Crystal record: Nb6Mn4CoPd (I4/mmm)

Nb6Mn4CoPd was derived from V3Mn2Co (P4/mmm) by replacing 50% of the Co by Pd in an ordered pattern, then replacing V by Nb.

r2SCAN: meta-GGA DFT, gave the structure
PBEsol: plane-wave DFT, relaxed for itself

Computing times, on virtual CPUs of a shared AMD EPYC server
Method | k-points | One run
r2SCAN | 8×8×8 | 2 min on 2 CPUs
PBEsol | 8×8×8 | 2.1 min on 1 CPU
r2SCAN (second run) | 8×8×8 | 2.6 min on 2 CPUs
One run is the wall time to compute the 12-atom cell from scratch, at fixed geometry with those k-points, plus any analysis of its bands, orbitals and charges, which differs between methods.

r2SCAN tends to overstate a metal's moments. The formation energy's elemental references include antiferromagnetic fcc Mn. Bulk Nb6Mn4CoPd was computed with parallel spins. At its relaxed geometry under PBEsol, the lower of two antiparallel starts ends within 15 meV per magnetic atom, so the true order is left open. That test may not hold for r2SCAN, which finds much larger moments.

The crystal is tetragonal (I4/mmm). Its primitive cell in POSCAR format:
Nb6Mn4CoPd
1.0
-3.0149 3.0149 0
-3.0149 -3.0149 0
3.0149 0 10.2571
Nb Mn Pd Co
6 4 1 1
Direct
0 0 0
0.5 0.5 0
0.1637 0.1637 0.3273
0.6637 0.6637 0.3273
0.3363 0.3363 0.6727
0.8363 0.8363 0.6727
0.0772 0.5772 0.1545
0.577 0.077 0.154
0.4228 0.9228 0.8455
0.923 0.423 0.846
0.25 0.75 0.5
0.75 0.25 0.5

At 0 K, r2SCAN finds no imaginary vibration at the zone centre, though the machine-learned potential PET-OMat-S finds it unstable, with imaginary vibration in a supercell of 48 atoms (down to 65i cm⁻¹). In r2SCAN it is unstable against its elements.

Property | r2SCAN | PBEsol
Formation energy (eV/atom) | 0.050 | −0.092
Spin moment per atom (μB) | 0.67 | 0.10
Volume per atom (Å³) | 15.54 | 14.33
Bulk modulus (GPa) | n/a | 222

It has no band gap in r2SCAN, and the states at the Fermi level are mainly Nb d and Mn d. The hybrid HISS in a DFT program has no result, as its electronic state failed the program's own checks. The hybrid HSE06 in a DFT program has no result, as its electronic state failed the program's own checks.